Relaxed structures: Y2O3

In Y2O3, one O atom in 18 was replaced by F, Cl or As. All runs used one cell of 30 atoms, in which the atoms and the lattice relaxed.

Y2O3 (R-3c), relaxed in LDA:
{"group": "R-3c", "cell": {"a": 5.71, "c": 14.776}, "sites": [["O", "18e", 0, 0.2911, 0.25], ["Y", "12c", 0, 0, 0.1411]]}

F substituting for O in Y2O3 (R-3c), 1 in 18, relaxed in LDA:
{"group": "C2", "cell": {"a": 9.97, "b": 5.737, "c": 14.647, "beta": 90.19}, "sites": [["F", "2b", 0, 0.0311, 0.5], ["O", "2a", 0, 0.6275, 0], ["O", "4c", 0.0217, 0.981, 0.1671], ["O", "4c", 0.022, 0.6943, 0.6654], ["O", "4c", 0.1414, 0.4673, 0.5005], ["O", "4c", 0.1459, 0.1903, 0], ["O", "4c", 0.1664, 0.5439, 0.1677], ["O", "4c", 0.1674, 0.1219, 0.6636], ["O", "4c", 0.1861, 0.1857, 0.3355], ["O", "4c", 0.1866, 0.4797, 0.8315], ["Y", "4c", 0.0001, 0.3356, 0.1091], ["Y", "4c", 0.0027, 0.3443, 0.6137], ["Y", "4c", 0.1656, 0.8369, 0.7773], ["Y", "4c", 0.1669, 0.8359, 0.0573], ["Y", "4c", 0.1669, 0.8333, 0.2756], ["Y", "4c", 0.176, 0.8205, 0.5603]]}

Cl substituting for O in Y2O3 (R-3c), 1 in 18, relaxed in LDA:
{"group": "C2", "cell": {"a": 9.976, "b": 5.746, "c": 15.135, "beta": 92.78}, "sites": [["Cl", "2a", 0, 0.6631, 0], ["O", "2b", 0, 0.0373, 0.5], ["O", "4c", 0.0097, 0.6822, 0.3375], ["O", "4c", 0.0451, 0.9802, 0.8213], ["O", "4c", 0.1455, 0.4743, 0.5002], ["O", "4c", 0.1463, 0.1864, 0.9915], ["O", "4c", 0.1543, 0.1197, 0.3382], ["O", "4c", 0.1603, 0.4744, 0.1766], ["O", "4c", 0.1903, 0.5443, 0.8263], ["O", "4c", 0.1997, 0.1862, 0.6627], ["Y", "4c", 0.0076, 0.3287, 0.606], ["Y", "4c", 0.0313, 0.325, 0.8775], ["Y", "4c", 0.1483, 0.8323, 0.2319], ["Y", "4c", 0.1626, 0.8286, 0.444], ["Y", "4c", 0.1821, 0.8279, 0.7166], ["Y", "4c", 0.2049, 0.8595, 0.9253]]}

Cl substituting for O in Y2O3 (R-3c), 1 in 18, relaxed in r2SCAN:
{"group": "C2", "cell": {"a": 10.105, "b": 5.827, "c": 15.496, "beta": 93.16}, "sites": [["Cl", "2a", 0, 0.6624, 0], ["O", "2b", 0, 0.0366, 0.5], ["O", "4c", 0.0073, 0.6822, 0.3385], ["O", "4c", 0.047, 0.9812, 0.82], ["O", "4c", 0.1461, 0.4753, 0.5], ["O", "4c", 0.1531, 0.1851, 0.9866], ["O", "4c", 0.1533, 0.1214, 0.3394], ["O", "4c", 0.157, 0.4748, 0.1772], ["O", "4c", 0.1942, 0.5434, 0.8242], ["O", "4c", 0.2007, 0.1852, 0.6615], ["Y", "4c", 0.0086, 0.3291, 0.6049], ["Y", "4c", 0.0365, 0.3265, 0.8755], ["Y", "4c", 0.1455, 0.8313, 0.2341], ["Y", "4c", 0.1621, 0.8292, 0.4443], ["Y", "4c", 0.1845, 0.8285, 0.7162], ["Y", "4c", 0.2078, 0.8571, 0.9236]]}

As substituting for O in Y2O3 (R-3c), 1 in 18, spin-polarized, relaxed in LDA:
{"group": "C2", "cell": {"a": 9.967, "b": 5.775, "c": 15.499, "beta": 95.58}, "sites": [["As", "2a", 0, 0.6537, 0], ["O", "2b", 0, 0.0355, 0.5], ["O", "4c", 0.0021, 0.6789, 0.6595], ["O", "4c", 0.0676, 0.986, 0.8101], ["O", "4c", 0.141, 0.4711, 0.1857], ["O", "4c", 0.1428, 0.1179, 0.3423], ["O", "4c", 0.1457, 0.4731, 0.4997], ["O", "4c", 0.1813, 0.1839, 0.9676], ["O", "4c", 0.2117, 0.1868, 0.6588], ["O", "4c", 0.2167, 0.5476, 0.8173], ["Y", "4c", 0.0151, 0.3273, 0.6035], ["Y", "4c", 0.0615, 0.3374, 0.8624], ["Y", "4c", 0.1259, 0.8307, 0.2363], ["Y", "4c", 0.1586, 0.8274, 0.4447], ["Y", "4c", 0.1987, 0.8305, 0.7107], ["Y", "4c", 0.2307, 0.8568, 0.9205]]}
